Relaxed structures: BaSrTi2O6

In BaSrTi2O6, every Sr atom was replaced by Ca or Pb. Each began in the structure of BaSrTi2O6, and the atoms and the lattice relaxed within its symmetry.

BaCaTi2O6 (Fm-3m), unstable to distortion according to a learned potential, relaxed in PBEsol:
{"group": "Fm-3m", "cell": {"a": 7.82}, "sites": [["Ba", "4a", 0, 0, 0], ["Ca", "4b", 0, 0, 0.5], ["O", "24d", 0, 0.25, 0.25], ["Ti", "8c", 0.25, 0.25, 0.25]]}

BaPbTi2O6 (Fm-3m), unstable to distortion according to a learned potential, relaxed in PBEsol:
{"group": "Fm-3m", "cell": {"a": 7.89}, "sites": [["Ba", "4a", 0, 0, 0], ["O", "24d", 0, 0.25, 0.25], ["Pb", "4b", 0, 0, 0.5], ["Ti", "8c", 0.25, 0.25, 0.25]]}

BaCaTi2O6 (Fm-3m), held on the lattice of BaSrTi2O6, relaxed in PBEsol:
{"group": "Fm-3m", "cell": {"a": 7.865}, "sites": [["Ba", "4a", 0, 0, 0], ["Ca", "4b", 0, 0, 0.5], ["O", "24d", 0, 0.25, 0.25], ["Ti", "8c", 0.25, 0.25, 0.25]]}
